Relaxed structures: HfTa5C6

A uniaxial stress strained HfTa5C6 along [0001]. Positive strain is tensile. Indices refer to the conventional cell of the ordered crystal (P-3m1). On the cubic axes of the simpler crystal in which Hf and Ta aren't told apart, [0001] is of the type <111>. The atoms and the rest of the lattice relaxed, so that the only stress is the imposed one.

HfTa5C6 (P-3m1), -2.4% uniaxial strain along [0001], relaxed in PBEsol (VASP):
{"group": "P-3m1", "cell": {"a": 3.179, "c": 15.103}, "sites": [["C", "2c", 0, 0, 0.2527], ["C", "2d", "1/3", "2/3", 0.4175], ["C", "2d", "1/3", "2/3", 0.9121], ["Hf", "1a", 0, 0, 0], ["Ta", "1b", 0, 0, 0.5], ["Ta", "2d", "1/3", "2/3", 0.17], ["Ta", "2d", "1/3", "2/3", 0.6653]]}

HfTa5C6 (P-3m1), -1.2% uniaxial strain along [0001], relaxed in PBEsol (VASP):
{"group": "P-3m1", "cell": {"a": 3.169, "c": 15.289}, "sites": [["C", "2c", 0, 0, 0.2527], ["C", "2d", "1/3", "2/3", 0.4175], ["C", "2d", "1/3", "2/3", 0.912], ["Hf", "1a", 0, 0, 0], ["Ta", "1b", 0, 0, 0.5], ["Ta", "2d", "1/3", "2/3", 0.1699], ["Ta", "2d", "1/3", "2/3", 0.6653]]}

HfTa5C6 (P-3m1), +1.2% uniaxial strain along [0001], relaxed in PBEsol (VASP):
{"group": "P-3m1", "cell": {"a": 3.15, "c": 15.66}, "sites": [["C", "2c", 0, 0, 0.2527], ["C", "2d", "1/3", "2/3", 0.4175], ["C", "2d", "1/3", "2/3", 0.9119], ["Hf", "1a", 0, 0, 0], ["Ta", "1b", 0, 0, 0.5], ["Ta", "2d", "1/3", "2/3", 0.1698], ["Ta", "2d", "1/3", "2/3", 0.6654]]}

HfTa5C6 (P-3m1), +2.4% uniaxial strain along [0001], relaxed in PBEsol (VASP):
{"group": "P-3m1", "cell": {"a": 3.14, "c": 15.846}, "sites": [["C", "2c", 0, 0, 0.2527], ["C", "2d", "1/3", "2/3", 0.4174], ["C", "2d", "1/3", "2/3", 0.9118], ["Hf", "1a", 0, 0, 0], ["Ta", "1b", 0, 0, 0.5], ["Ta", "2d", "1/3", "2/3", 0.1697], ["Ta", "2d", "1/3", "2/3", 0.6654]]}

HfTa5C6 (P-3m1), +2.4% uniaxial strain along [0001], other dimensions held, relaxed in PBEsol (VASP):
{"group": "P-3m1", "cell": {"a": 3.159, "c": 15.846}, "sites": [["C", "2c", 0, 0, 0.2528], ["C", "2d", "1/3", "2/3", 0.4175], ["C", "2d", "1/3", "2/3", 0.9117], ["Hf", "1a", 0, 0, 0], ["Ta", "1b", 0, 0, 0.5], ["Ta", "2d", "1/3", "2/3", 0.1698], ["Ta", "2d", "1/3", "2/3", 0.6654]]}
